Relaxed structures from a DFT study of interstitial Si in WS2 (P63/mmc)

They can include metastable forms and reference structures, such as a clean host or a free molecule. Learned potentials proposed many of the starting structures, and made any amorphous part.

A periodic cell (S36SiW18, charge +2), relaxed in r2SCAN+rVV10:
55
Lattice="9.5115 0 0 4.7557 8.2372 0 0 0 12.4942" pbc="T T T"
Si 14.258 8.228 0.004
S 1.594 0.927 1.596
S 4.759 0.923 1.596
S 7.922 0.927 1.59
S 3.176 3.668 1.597
S 6.34 3.668 1.589
S 9.514 3.68 1.595
S 4.757 6.399 1.589
S 7.937 6.407 1.595
S 11.09 6.406 1.598
W 3.184 1.841 3.158
W 6.324 1.844 3.156
W 9.508 1.843 3.152
W 4.756 4.559 3.162
W 7.918 4.574 3.153
W 11.097 4.573 3.156
W 6.345 7.317 3.152
W 9.506 7.326 3.155
W 12.671 7.318 3.152
S 1.591 0.923 4.702
S 4.761 0.923 4.721
S 7.926 0.923 4.703
S 3.178 3.665 4.725
S 6.339 3.663 4.722
S 9.512 3.668 4.713
S 4.759 6.41 4.705
S 7.927 6.411 4.713
S 11.1 6.413 4.714
S 3.168 1.826 7.773
S 6.34 1.827 7.774
S 9.507 1.826 7.782
S 4.755 4.572 7.776
S 7.928 4.574 7.765
S 11.088 4.571 7.763
S 6.339 7.313 7.784
S 9.507 7.315 7.766
S 12.676 7.313 7.788
W 1.596 0.919 9.334
W 4.761 0.912 9.332
W 7.921 0.92 9.336
W 3.17 3.665 9.332
W 6.349 3.663 9.334
W 9.511 3.676 9.326
W 4.76 6.395 9.338
W 7.943 6.394 9.331
W 11.081 6.395 9.33
S 3.177 1.831 10.888
S 6.33 1.832 10.893
S 9.512 1.835 10.897
S 4.754 4.556 10.893
S 7.926 4.57 10.897
S 11.09 4.568 10.891
S 6.348 7.315 10.895
S 9.508 7.315 10.891
S 12.67 7.312 10.891

A periodic cell (S36SiW18), relaxed in r2SCAN+rVV10:
55
Lattice="9.5115 0 0 4.7557 8.2372 0 0 0 12.4942" pbc="T T T"
Si 4.75 8.228 -0.001
S 1.577 0.918 1.625
S 4.772 0.94 1.635
S 7.958 0.897 1.601
S 3.193 3.67 1.633
S 6.329 3.66 1.631
S 9.51 3.674 1.633
S 4.751 6.447 1.604
S 7.934 6.407 1.628
S 11.083 6.402 1.636
W 3.188 1.847 3.205
W 6.338 1.848 3.22
W 9.509 1.832 3.188
W 4.762 4.566 3.221
W 7.906 4.57 3.186
W 11.098 4.561 3.188
W 6.341 7.324 3.185
W 9.498 7.333 3.187
W 12.671 7.318 3.187
S 1.593 0.923 4.744
S 7.934 0.915 4.747
S 9.507 3.673 4.747
S 4.758 6.419 4.746
S 7.929 6.409 4.742
S 11.08 6.401 4.745
S 4.763 0.917 4.766
S 3.175 3.67 4.766
S 6.336 3.662 4.766
S 3.187 1.837 7.743
S 6.338 1.829 7.745
S 9.508 1.816 7.74
S 4.758 4.566 7.742
S 7.93 4.574 7.721
S 11.091 4.567 7.721
S 6.331 7.321 7.741
S 9.504 7.321 7.72
S 12.676 7.314 7.747
W 1.595 0.92 9.3
W 4.769 0.904 9.3
W 7.926 0.915 9.304
W 3.168 3.678 9.3
W 6.359 3.667 9.301
W 9.505 3.67 9.267
W 4.759 6.404 9.302
W 7.93 6.391 9.268
W 11.078 6.391 9.281
S 3.183 1.836 10.85
S 6.332 1.831 10.859
S 9.516 1.794 10.881
S 4.757 4.562 10.855
S 7.938 4.577 10.855
S 11.073 4.568 10.854
S 6.316 7.339 10.883
S 9.496 7.297 10.853
S 12.691 7.322 10.866

A periodic cell (S36SiW18, atomic moments summing to 1.5 μB), relaxed in r2SCAN+rVV10:
55
Lattice="9.5115 0 0 4.7557 8.2372 0 0 0 12.4942" pbc="T T T"
Si 14.262 8.233 -0.001
S 1.591 0.925 1.634
S 4.756 0.932 1.636
S 7.949 0.905 1.613
S 3.18 3.662 1.637
S 6.332 3.659 1.631
S 9.512 3.67 1.636
S 4.753 6.439 1.611
S 7.929 6.408 1.633
S 11.089 6.407 1.636
W 3.178 1.841 3.222
W 6.336 1.836 3.207
W 9.519 1.834 3.203
W 4.756 4.57 3.208
W 7.911 4.569 3.186
W 11.097 4.565 3.191
W 6.346 7.33 3.198
W 9.5 7.33 3.19
W 12.674 7.322 3.193
S 4.76 6.416 4.748
S 7.931 6.405 4.748
S 11.086 6.405 4.747
S 1.591 0.921 4.766
S 4.765 0.917 4.764
S 7.933 0.92 4.751
S 3.174 3.676 4.766
S 6.333 3.659 4.755
S 9.509 3.673 4.75
S 3.181 1.832 7.741
S 6.336 1.832 7.739
S 9.507 1.821 7.739
S 4.757 4.565 7.737
S 7.933 4.577 7.732
S 11.093 4.562 7.721
S 6.334 7.317 7.736
S 9.502 7.32 7.723
S 12.676 7.317 7.723
W 1.592 0.915 9.294
W 4.767 0.907 9.297
W 7.921 0.907 9.29
W 3.17 3.672 9.297
W 6.355 3.668 9.301
W 9.511 3.667 9.279
W 4.748 6.404 9.285
W 7.93 6.401 9.281
W 11.089 6.397 9.266
S 3.178 1.83 10.851
S 6.337 1.829 10.854
S 9.514 1.8 10.875
S 4.755 4.567 10.852
S 7.935 4.578 10.857
S 11.086 4.575 10.851
S 6.319 7.331 10.873
S 9.511 7.305 10.851
S 12.677 7.313 10.855

A periodic cell (S36SiW18, charge -2), relaxed in r2SCAN+rVV10:
55
Lattice="9.5115 0 0 4.7557 8.2372 0 0 0 12.4942" pbc="T T T"
S 1.599 0.902 1.386
S 4.754 0.894 1.399
S 7.913 0.899 1.386
S 3.181 3.663 1.412
S 6.331 3.66 1.411
S 9.514 3.667 1.386
S 4.755 6.388 1.411
S 7.936 6.402 1.401
S 11.083 6.402 1.402
W 3.18 1.818 2.947
W 6.324 1.815 2.947
W 9.507 1.817 2.926
W 7.924 4.579 2.946
W 6.35 7.3 2.945
W 12.668 7.3 2.948
W 4.754 4.566 2.977
W 11.095 4.576 2.95
W 9.506 7.31 2.976
S 1.622 0.883 4.451
S 4.755 0.909 4.534
S 7.893 0.887 4.455
S 3.164 3.648 4.533
S 6.351 3.645 4.53
S 9.51 3.692 4.458
S 4.756 6.409 4.529
S 7.922 6.395 4.532
S 11.097 6.397 4.535
S 9.527 1.828 6.332
S 3.132 1.809 8.027
S 6.373 1.806 8.023
S 4.755 4.579 7.99
S 7.953 4.559 8.029
S 11.061 4.558 8.028
S 9.501 7.316 8.015
S 6.337 7.36 8.031
S 12.678 7.364 8.025
Si 9.518 1.839 8.268
W 4.758 0.932 9.571
W 3.18 3.667 9.558
W 6.339 3.659 9.56
W 4.752 6.413 9.562
W 7.905 6.398 9.579
W 11.113 6.404 9.572
W 1.664 0.874 9.687
W 7.859 0.88 9.681
W 9.511 3.759 9.684
S 4.755 4.577 11.101
S 9.508 7.319 11.108
S 9.511 1.835 11.168
S 3.228 1.873 11.162
S 6.285 1.865 11.163
S 7.855 4.599 11.16
S 11.163 4.603 11.16
S 6.327 7.254 11.163
S 12.684 7.26 11.163

A periodic cell (S36SiW18, charge -1, atomic moments summing to 0.8 μB), relaxed in r2SCAN+rVV10:
55
Lattice="9.5115 0 0 4.7557 8.2372 0 0 0 12.4942" pbc="T T T"
S 1.604 0.901 1.391
S 4.765 0.898 1.419
S 7.913 0.899 1.406
S 3.178 3.662 1.423
S 6.322 3.651 1.419
S 9.517 3.67 1.397
S 4.74 6.385 1.419
S 7.945 6.405 1.398
S 11.092 6.405 1.426
W 9.508 1.816 2.931
W 7.909 4.585 2.943
W 6.349 7.283 2.938
W 3.185 1.823 2.959
W 6.334 1.818 2.973
W 4.749 4.564 2.992
W 11.101 4.574 2.97
W 9.509 7.311 2.99
W 12.674 7.307 2.976
S 1.622 0.856 4.434
S 4.759 0.912 4.548
S 7.925 0.907 4.498
S 6.35 3.656 4.541
S 9.484 3.698 4.454
S 4.765 6.405 4.54
S 7.919 6.393 4.533
S 3.165 3.647 4.55
S 11.101 6.399 4.551
S 9.875 1.99 6.337
S 3.141 1.807 8.024
S 6.342 1.803 8.004
S 4.742 4.57 7.988
S 7.939 4.562 8.022
S 11.061 4.564 8.025
S 6.331 7.347 8.02
S 9.489 7.31 8.009
S 12.66 7.337 8.004
Si 9.438 1.828 8.225
W 4.745 0.922 9.569
W 6.331 3.649 9.551
W 3.161 3.657 9.557
W 4.739 6.412 9.551
W 7.898 6.397 9.571
W 11.098 6.399 9.569
W 1.645 0.887 9.656
W 7.834 0.862 9.651
W 9.515 3.748 9.666
S 9.49 1.824 11.144
S 4.749 4.574 11.091
S 7.856 4.591 11.15
S 6.318 7.268 11.148
S 9.495 7.313 11.109
S 3.203 1.854 11.158
S 6.28 1.856 11.153
S 11.143 4.596 11.161
S 12.674 7.257 11.154

A periodic cell (S36SiW18, charge +1, atomic moments summing to 0.8 μB), relaxed in r2SCAN+rVV10:
55
Lattice="9.5115 0 0 4.7557 8.2372 0 0 0 12.4942" pbc="T T T"
Si 14.263 8.234 -0.001
S 1.587 0.922 1.612
S 4.765 0.93 1.614
S 7.934 0.91 1.603
S 3.185 3.669 1.613
S 6.336 3.664 1.61
S 9.512 3.677 1.61
S 4.752 6.422 1.602
S 7.935 6.407 1.609
S 11.089 6.406 1.615
W 3.187 1.844 3.181
W 6.33 1.846 3.189
W 9.507 1.839 3.17
W 4.76 4.563 3.192
W 7.914 4.572 3.167
W 11.096 4.568 3.168
W 6.344 7.319 3.168
W 9.503 7.327 3.169
W 12.67 7.318 3.174
S 1.592 0.924 4.72
S 4.761 0.917 4.742
S 7.93 0.921 4.726
S 3.174 3.669 4.743
S 6.34 3.664 4.743
S 9.511 3.671 4.727
S 4.759 6.414 4.728
S 7.929 6.409 4.727
S 11.088 6.405 4.729
S 7.926 4.572 7.745
S 11.093 4.568 7.745
S 9.506 7.32 7.745
S 3.179 1.832 7.759
S 6.337 1.829 7.761
S 9.508 1.823 7.76
S 4.756 4.566 7.76
S 6.337 7.316 7.761
S 12.675 7.314 7.768
W 1.596 0.919 9.314
W 4.764 0.909 9.319
W 7.923 0.919 9.319
W 3.17 3.669 9.319
W 6.352 3.665 9.321
W 9.507 3.674 9.295
W 4.761 6.399 9.318
W 7.937 6.391 9.299
W 11.08 6.393 9.307
S 3.178 1.831 10.873
S 6.331 1.83 10.878
S 9.515 1.817 10.885
S 4.755 4.561 10.877
S 7.931 4.573 10.878
S 11.081 4.568 10.874
S 6.334 7.326 10.884
S 9.501 7.307 10.874
S 12.68 7.317 10.875

A periodic cell (S76SiW38, charge +2), relaxed in r2SCAN+rVV10:
115
Lattice="-11.0967 -8.2372 0 -12.6819 5.4914 0 -6.341 0 -12.4942" pbc="T T T"
Si -6.347 -0.005 -12.49
S -15.843 -7.313 -10.913
S -23.783 -4.57 -10.913
S -20.617 -4.566 -10.913
S -17.437 -4.562 -10.912
S -14.257 -4.566 -10.912
S -25.354 -1.823 -10.912
S -22.194 -1.827 -10.915
S -19.024 -1.832 -10.913
S -15.849 -1.831 -10.913
S -12.681 -1.823 -10.913
S -9.521 -1.832 -10.912
S -23.774 0.92 -10.913
S -20.61 0.908 -10.913
S -17.436 0.906 -10.913
S -14.272 0.918 -10.913
S -11.109 0.923 -10.913
S -7.935 0.925 -10.914
S -19.023 3.653 -10.913
S -15.844 3.658 -10.912
W -25.365 -3.654 -9.351
W -22.197 -3.655 -9.353
W -19.026 -3.661 -9.352
W -15.848 -3.66 -9.351
W -12.678 -3.653 -9.352
W -23.775 -0.911 -9.352
W -20.61 -0.917 -9.353
W -17.436 -0.919 -9.353
W -14.268 -0.912 -9.352
W -11.098 -0.907 -9.351
W -22.19 1.832 -9.351
W -15.857 1.83 -9.351
W -12.689 1.835 -9.353
W -17.437 -6.391 -9.348
W -14.246 -6.391 -9.343
W -7.937 -0.918 -9.348
W -19.023 1.807 -9.344
W -9.534 1.847 -9.344
W -17.428 4.573 -9.348
S -15.846 -7.315 -7.796
S -20.616 -4.569 -7.785
S -17.437 -4.571 -7.787
S -14.258 -4.568 -7.785
S -11.093 -4.571 -7.791
S -25.357 -1.823 -7.785
S -22.193 -1.827 -7.79
S -19.023 -1.832 -7.791
S -15.85 -1.83 -7.791
S -12.681 -1.823 -7.791
S -9.514 -1.827 -7.788
S -20.608 0.909 -7.785
S -17.438 0.908 -7.786
S -14.272 0.918 -7.791
S -11.106 0.924 -7.786
S -7.933 0.922 -7.797
S -19.024 3.656 -7.797
S -15.852 3.662 -7.787
S -12.686 3.666 -7.791
S -17.434 -6.413 -4.703
S -14.269 -6.408 -4.707
S -11.097 -6.402 -4.698
S -22.187 -3.668 -4.698
S -19.014 -3.67 -4.708
S -15.849 -3.664 -4.703
S -12.682 -3.653 -4.709
S -9.512 -3.656 -4.709
S -20.606 -0.919 -4.707
S -17.44 -0.923 -4.703
S -14.27 -0.916 -4.703
S -11.097 -0.915 -4.703
S -7.927 -0.919 -4.704
S -4.764 -0.923 -4.709
S -19.027 1.825 -4.703
S -15.862 1.822 -4.709
S -12.683 1.825 -4.707
S -9.504 1.823 -4.709
S -14.274 4.569 -4.698
W -20.586 -4.593 -3.151
W -11.097 -4.554 -3.151
W -15.875 3.644 -3.151
W -12.692 -7.319 -3.147
W -17.432 -4.581 -3.142
W -14.263 -4.576 -3.143
W -7.93 -4.578 -3.143
W -22.183 -1.828 -3.147
W -19.023 -1.839 -3.143
W -15.853 -1.834 -3.142
W -12.684 -1.827 -3.141
W -9.511 -1.83 -3.141
W -6.346 -1.835 -3.142
W -17.442 0.907 -3.141
W -14.272 0.914 -3.143
W -11.094 0.914 -3.143
W -7.923 0.908 -3.142
W -4.755 0.908 -3.143
W -12.682 3.645 -3.146
S -14.276 -6.404 -1.582
S -11.096 -6.399 -1.582
S -22.184 -3.67 -1.582
S -19.012 -3.669 -1.581
S -15.848 -3.664 -1.581
S -12.684 -3.652 -1.581
S -9.511 -3.654 -1.581
S -6.346 -3.666 -1.581
S -20.6 -0.915 -1.582
S -17.44 -0.923 -1.581
S -14.271 -0.915 -1.581
S -11.097 -0.914 -1.581
S -7.927 -0.919 -1.579
S -4.766 -0.923 -1.581
S -15.863 1.82 -1.581
S -12.683 1.817 -1.582
S -9.504 1.821 -1.581
S -6.337 1.824 -1.581
S -14.276 4.568 -1.582

A periodic cell (S76SiW38), relaxed in r2SCAN+rVV10:
115
Lattice="-11.0967 -8.2372 0 -12.6819 5.4914 0 -6.341 0 -12.4942" pbc="T T T"
Si -6.344 -0.003 -12.491
S -15.868 -7.329 -10.898
S -23.782 -4.567 -10.903
S -20.612 -4.579 -10.902
S -17.433 -4.568 -10.894
S -14.259 -4.579 -10.898
S -25.365 -1.818 -10.898
S -22.193 -1.826 -10.908
S -19.023 -1.834 -10.902
S -15.849 -1.833 -10.905
S -12.676 -1.824 -10.905
S -9.515 -1.83 -10.897
S -23.771 0.921 -10.9
S -20.599 0.917 -10.901
S -17.445 0.917 -10.902
S -14.271 0.921 -10.906
S -11.092 0.927 -10.903
S -7.896 0.906 -10.906
S -19.019 3.693 -10.903
S -15.847 3.664 -10.894
W -17.431 -6.396 -9.323
W -14.247 -6.393 -9.307
W -22.193 -3.654 -9.343
W -19.027 -3.665 -9.339
W -15.845 -3.66 -9.338
W -12.678 -3.653 -9.341
W -25.364 -3.65 -9.337
W -23.773 -0.912 -9.34
W -20.61 -0.914 -9.343
W -17.435 -0.915 -9.344
W -14.265 -0.912 -9.346
W -11.094 -0.903 -9.341
W -7.931 -0.915 -9.327
W -22.183 1.833 -9.338
W -19.021 1.812 -9.312
W -15.859 1.831 -9.34
W -12.684 1.835 -9.345
W -9.529 1.846 -9.312
W -17.428 4.58 -9.322
S -15.845 -7.315 -7.76
S -20.616 -4.563 -7.768
S -17.435 -4.558 -7.769
S -14.256 -4.56 -7.766
S -11.092 -4.571 -7.782
S -25.348 -1.826 -7.766
S -22.19 -1.827 -7.78
S -19.021 -1.83 -7.785
S -15.848 -1.826 -7.783
S -12.68 -1.821 -7.784
S -9.522 -1.832 -7.771
S -20.61 0.906 -7.769
S -17.431 0.905 -7.769
S -14.268 0.918 -7.786
S -11.109 0.922 -7.771
S -7.929 0.921 -7.768
S -19.022 3.659 -7.768
S -15.839 3.656 -7.768
S -12.682 3.665 -7.784
S -17.437 -6.41 -4.707
S -14.28 -6.402 -4.722
S -11.097 -6.404 -4.723
S -22.19 -3.667 -4.723
S -19.01 -3.667 -4.72
S -15.852 -3.664 -4.706
S -12.688 -3.651 -4.721
S -9.509 -3.652 -4.722
S -20.597 -0.914 -4.72
S -17.439 -0.924 -4.707
S -14.271 -0.919 -4.708
S -11.098 -0.916 -4.706
S -7.929 -0.918 -4.711
S -4.771 -0.92 -4.725
S -19.027 1.825 -4.709
S -15.863 1.814 -4.725
S -12.684 1.813 -4.722
S -9.504 1.817 -4.722
S -14.274 4.57 -4.731
W -12.691 -7.325 -3.169
W -20.591 -4.591 -3.179
W -14.261 -4.576 -3.151
W -11.098 -4.558 -3.179
W -7.936 -4.578 -3.153
W -22.188 -1.831 -3.164
W -19.025 -1.842 -3.15
W -6.346 -1.834 -3.151
W -17.442 0.907 -3.15
W -14.274 0.915 -3.153
W -11.093 0.919 -3.152
W -4.755 0.904 -3.154
W -15.872 3.647 -3.185
W -12.687 3.651 -3.168
W -17.435 -4.581 -3.146
W -15.854 -1.834 -3.145
W -12.684 -1.831 -3.147
W -9.51 -1.831 -3.148
W -7.926 0.908 -3.149
S -14.272 -6.409 -1.597
S -11.1 -6.436 -1.589
S -22.222 -3.652 -1.586
S -19.027 -3.673 -1.588
S -15.848 -3.666 -1.585
S -12.675 -3.662 -1.589
S -9.52 -3.663 -1.59
S -6.348 -3.666 -1.591
S -20.604 -0.915 -1.594
S -17.443 -0.922 -1.586
S -14.27 -0.912 -1.586
S -11.097 -0.912 -1.589
S -7.927 -0.919 -1.583
S -4.754 -0.927 -1.593
S -15.86 1.833 -1.593
S -12.686 1.823 -1.596
S -9.507 1.833 -1.589
S -6.337 1.821 -1.588
S -14.25 4.584 -1.591

A periodic cell (S76SiW38, charge -2), relaxed in r2SCAN+rVV10:
115
Lattice="-11.0967 -8.2372 0 -12.6819 5.4914 0 -6.341 0 -12.4942" pbc="T T T"
S -15.821 -7.342 -10.941
S -20.639 -4.562 -10.883
S -14.236 -4.562 -10.889
S -17.438 -4.546 -10.942
S -9.542 -1.865 -10.856
S -25.319 -1.843 -10.858
S -19.035 -1.789 -10.861
S -15.846 -1.792 -10.858
S -11.137 0.897 -10.854
S -7.954 0.892 -10.937
S -19.024 3.621 -10.888
S -15.819 3.628 -10.856
S -23.778 -4.585 -10.825
S -22.192 -1.821 -10.822
S -12.687 -1.832 -10.826
S -23.771 0.908 -10.825
S -20.617 0.909 -10.825
S -17.435 0.914 -10.829
S -14.267 0.911 -10.817
W -17.437 -6.41 -9.413
W -14.25 -6.414 -9.359
W -19.029 -3.646 -9.359
W -15.848 -3.649 -9.359
W -7.937 -0.933 -9.355
W -9.527 1.822 -9.355
W -17.426 4.559 -9.359
W -25.36 -3.665 -9.28
W -22.194 -3.66 -9.278
W -12.68 -3.665 -9.279
W -23.774 -0.916 -9.262
W -20.609 -0.913 -9.265
W -17.44 -0.916 -9.281
W -14.267 -0.918 -9.264
W -11.1 -0.922 -9.278
W -22.196 1.824 -9.263
W -19.025 1.825 -9.28
W -15.852 1.824 -9.264
W -12.686 1.827 -9.262
S -15.829 -7.338 -7.873
S -17.44 -4.554 -7.873
S -7.945 0.901 -7.868
S -20.579 -4.595 -7.763
S -14.297 -4.597 -7.764
S -19.021 3.691 -7.763
S -11.105 -4.576 -7.699
S -19.018 -1.859 -7.732
S -15.859 -1.862 -7.732
S -25.389 -1.824 -7.731
S -22.19 -1.839 -7.7
S -12.679 -1.84 -7.705
S -9.491 -1.817 -7.729
S -20.602 0.92 -7.7
S -17.444 0.91 -7.708
S -14.269 0.911 -7.693
S -11.071 0.92 -7.729
S -15.872 3.676 -7.732
S -12.68 3.664 -7.706
S -17.418 -6.412 -5.998
S -11.116 -6.404 -4.483
S -22.168 -3.673 -4.459
S -12.711 -3.664 -4.459
S -9.505 -3.632 -4.483
S -20.591 -0.922 -4.482
S -17.436 -0.936 -4.451
S -14.275 -0.924 -4.479
S -11.071 -0.893 -4.452
S -12.664 1.839 -4.479
S -19.017 1.869 -4.457
S -15.863 1.852 -4.478
S -14.293 4.597 -4.452
S -14.34 -6.419 -4.358
S -18.97 -3.706 -4.358
S -15.905 -3.705 -4.358
S -7.904 -0.834 -4.357
S -4.773 -0.838 -4.357
S -9.441 1.819 -4.357
Si -6.34 1.835 -4.07
W -12.673 -7.301 -2.876
W -11.09 -4.566 -2.926
W -7.928 -4.574 -2.926
W -22.195 -1.817 -2.927
W -19.036 -1.823 -2.874
W -15.835 -1.821 -2.874
W -12.675 -1.815 -2.915
W -9.504 -1.834 -2.875
W -17.434 0.914 -2.913
W -14.267 0.923 -2.931
W -11.107 0.936 -2.875
W -15.857 3.652 -2.873
W -12.69 3.671 -2.916
W -20.621 -4.562 -2.837
W -14.255 -4.559 -2.837
W -6.339 -1.836 -2.835
W -17.436 -4.471 -2.663
W -8.012 0.874 -2.662
W -4.67 0.871 -2.662
S -11.071 -6.386 -1.358
S -9.512 -3.681 -1.356
S -20.63 -0.892 -1.356
S -14.243 -0.884 -1.353
S -15.843 1.805 -1.352
S -12.714 1.846 -1.354
S -6.343 -3.703 -1.342
S -22.235 -3.627 -1.344
S -12.637 -3.629 -1.343
S -17.435 -0.895 -1.337
S -11.107 -0.912 -1.339
S -14.257 4.575 -1.34
S -14.162 -6.354 -1.232
S -19.114 -3.584 -1.229
S -15.762 -3.581 -1.228
S -7.94 -1.021 -1.227
S -4.74 -1.025 -1.227
S -6.341 1.838 -1.172
S -9.62 1.882 -1.228

A periodic cell (S76SiW38, charge -1, atomic moments summing to 0.8 μB), relaxed in r2SCAN+rVV10:
115
Lattice="-11.0967 -8.2372 0 -12.6819 5.4914 0 -6.341 0 -12.4942" pbc="T T T"
S -15.817 -7.341 -10.948
S -20.641 -4.568 -10.888
S -14.234 -4.555 -10.894
S -17.436 -4.542 -10.94
S -25.316 -1.837 -10.868
S -19.032 -1.782 -10.876
S -15.838 -1.794 -10.864
S -7.949 0.897 -10.926
S -19.036 3.623 -10.899
S -15.806 3.624 -10.878
S -23.77 -4.584 -10.838
S -22.19 -1.817 -10.835
S -12.675 -1.825 -10.828
S -9.532 -1.849 -10.849
S -23.767 0.919 -10.831
S -20.617 0.917 -10.836
S -17.431 0.915 -10.843
S -14.253 0.911 -10.829
S -11.119 0.903 -10.848
W -17.432 -6.41 -9.418
W -14.243 -6.404 -9.365
W -19.042 -3.636 -9.372
W -15.839 -3.648 -9.356
W -17.422 4.54 -9.383
W -25.355 -3.663 -9.295
W -22.193 -3.656 -9.287
W -12.677 -3.66 -9.282
W -23.77 -0.911 -9.274
W -20.606 -0.907 -9.278
W -17.436 -0.914 -9.292
W -14.261 -0.914 -9.271
W -11.091 -0.915 -9.274
W -7.924 -0.922 -9.34
W -22.19 1.832 -9.267
W -19.022 1.827 -9.291
W -15.843 1.824 -9.281
W -12.677 1.831 -9.269
W -9.513 1.83 -9.339
S -15.818 -7.371 -7.902
S -17.461 -4.541 -7.889
S -20.582 -4.578 -7.764
S -14.29 -4.595 -7.765
S -7.909 0.922 -7.835
S -19.006 3.683 -7.77
S -15.864 3.672 -7.752
S -11.1 -4.573 -7.707
S -15.855 -1.854 -7.739
S -25.382 -1.822 -7.744
S -22.186 -1.832 -7.712
S -19.017 -1.849 -7.744
S -12.676 -1.835 -7.708
S -9.483 -1.811 -7.726
S -20.597 0.922 -7.709
S -17.437 0.913 -7.723
S -14.263 0.916 -7.704
S -11.066 0.928 -7.726
S -12.679 3.671 -7.716
S -17.06 -6.22 -6.018
S -11.12 -6.411 -4.491
S -22.179 -3.672 -4.476
S -12.719 -3.671 -4.469
S -9.519 -3.647 -4.5
S -20.6 -0.923 -4.495
S -17.441 -0.933 -4.463
S -14.285 -0.926 -4.486
S -11.093 -0.905 -4.476
S -15.868 1.847 -4.492
S -12.681 1.835 -4.496
S -19.025 1.859 -4.478
S -14.292 4.592 -4.467
S -14.311 -6.417 -4.38
S -18.981 -3.693 -4.385
S -15.893 -3.682 -4.376
S -7.92 -0.864 -4.409
S -4.769 -0.856 -4.392
S -9.475 1.822 -4.407
Si -6.398 1.831 -4.13
W -12.674 -7.311 -2.884
W -20.625 -4.569 -2.867
W -14.267 -4.566 -2.852
W -11.099 -4.574 -2.936
W -7.936 -4.575 -2.941
W -22.199 -1.822 -2.936
W -19.041 -1.821 -2.891
W -15.843 -1.817 -2.88
W -12.686 -1.822 -2.926
W -9.517 -1.84 -2.905
W -6.349 -1.835 -2.87
W -17.442 0.916 -2.927
W -14.276 0.92 -2.941
W -11.118 0.926 -2.903
W -15.86 3.65 -2.893
W -12.694 3.665 -2.93
W -17.429 -4.475 -2.706
W -8.032 0.862 -2.73
W -4.679 0.885 -2.72
S -11.075 -6.392 -1.364
S -9.52 -3.679 -1.373
S -6.351 -3.693 -1.361
S -22.233 -3.638 -1.361
S -12.65 -3.638 -1.353
S -20.634 -0.893 -1.368
S -14.249 -0.886 -1.359
S -11.112 -0.917 -1.36
S -15.853 1.809 -1.364
S -12.714 1.838 -1.37
S -14.262 4.566 -1.351
S -14.185 -6.373 -1.252
S -19.105 -3.596 -1.261
S -7.948 -1.015 -1.269
S -4.748 -1.002 -1.266
S -17.446 -0.892 -1.347
S -9.618 1.869 -1.268
S -15.78 -3.59 -1.242
S -6.357 1.828 -1.228

A periodic cell (S76SiW38, charge +1, atomic moments summing to 0.8 μB), relaxed in r2SCAN+rVV10:
115
Lattice="-11.0967 -8.2372 0 -12.6819 5.4914 0 -6.341 0 -12.4942" pbc="T T T"
Si -6.344 -0.002 -12.493
S -15.853 -7.318 -10.897
S -23.783 -4.569 -10.905
S -20.614 -4.572 -10.905
S -17.437 -4.566 -10.9
S -14.26 -4.572 -10.903
S -25.361 -1.821 -10.902
S -22.193 -1.826 -10.909
S -19.023 -1.832 -10.905
S -15.85 -1.833 -10.907
S -12.68 -1.824 -10.908
S -9.519 -1.83 -10.901
S -23.774 0.92 -10.905
S -20.606 0.913 -10.904
S -17.442 0.912 -10.905
S -14.273 0.919 -10.907
S -11.101 0.925 -10.905
S -7.918 0.917 -10.9
S -19.023 3.671 -10.899
S -15.848 3.662 -10.901
W -17.434 -6.393 -9.33
W -14.245 -6.391 -9.32
W -25.365 -3.652 -9.342
W -22.195 -3.654 -9.346
W -19.027 -3.661 -9.342
W -15.847 -3.66 -9.342
W -12.678 -3.653 -9.344
W -23.774 -0.912 -9.344
W -20.609 -0.915 -9.345
W -17.434 -0.915 -9.346
W -14.267 -0.912 -9.348
W -11.098 -0.907 -9.344
W -7.936 -0.918 -9.331
W -22.189 1.832 -9.343
W -19.022 1.808 -9.324
W -15.858 1.831 -9.344
W -12.687 1.834 -9.347
W -9.533 1.847 -9.324
W -17.428 4.576 -9.33
S -15.845 -7.315 -7.774
S -20.615 -4.565 -7.775
S -17.437 -4.563 -7.775
S -14.258 -4.562 -7.773
S -11.093 -4.572 -7.784
S -25.351 -1.826 -7.772
S -22.191 -1.827 -7.783
S -19.02 -1.83 -7.786
S -15.85 -1.828 -7.785
S -12.682 -1.823 -7.785
S -9.521 -1.83 -7.776
S -20.611 0.909 -7.775
S -17.433 0.907 -7.774
S -14.27 0.918 -7.787
S -11.109 0.921 -7.776
S -7.932 0.922 -7.779
S -19.024 3.656 -7.778
S -15.845 3.659 -7.775
S -12.684 3.665 -7.786
S -17.436 -6.411 -4.707
S -14.275 -6.404 -4.718
S -11.096 -6.402 -4.715
S -22.188 -3.668 -4.715
S -19.011 -3.667 -4.718
S -15.85 -3.663 -4.707
S -12.686 -3.652 -4.719
S -9.508 -3.654 -4.719
S -20.599 -0.915 -4.717
S -17.438 -0.923 -4.708
S -14.27 -0.917 -4.709
S -11.099 -0.916 -4.708
S -7.928 -0.918 -4.71
S -4.769 -0.92 -4.721
S -19.026 1.827 -4.71
S -15.862 1.817 -4.721
S -12.683 1.817 -4.718
S -9.505 1.819 -4.719
S -14.275 4.569 -4.719
W -12.691 -7.322 -3.164
W -20.587 -4.592 -3.169
W -11.098 -4.554 -3.169
W -7.931 -4.578 -3.15
W -22.184 -1.828 -3.162
W -14.273 0.915 -3.151
W -11.093 0.916 -3.151
W -4.755 0.907 -3.152
W -15.875 3.645 -3.174
W -12.685 3.647 -3.164
W -17.433 -4.58 -3.146
W -14.262 -4.577 -3.15
W -19.022 -1.839 -3.15
W -15.853 -1.833 -3.146
W -12.686 -1.83 -3.147
W -9.511 -1.831 -3.148
W -6.346 -1.834 -3.149
W -17.441 0.908 -3.149
W -7.925 0.909 -3.148
S -14.272 -6.407 -1.592
S -11.097 -6.416 -1.595
S -22.2 -3.662 -1.594
S -19.019 -3.67 -1.589
S -15.847 -3.664 -1.586
S -12.678 -3.658 -1.589
S -9.514 -3.659 -1.589
S -6.345 -3.665 -1.589
S -20.601 -0.915 -1.592
S -17.439 -0.921 -1.586
S -14.27 -0.913 -1.586
S -11.097 -0.913 -1.588
S -7.927 -0.919 -1.585
S -4.759 -0.924 -1.591
S -15.86 1.827 -1.59
S -12.683 1.82 -1.593
S -9.505 1.827 -1.589
S -6.337 1.823 -1.588
S -14.266 4.573 -1.596
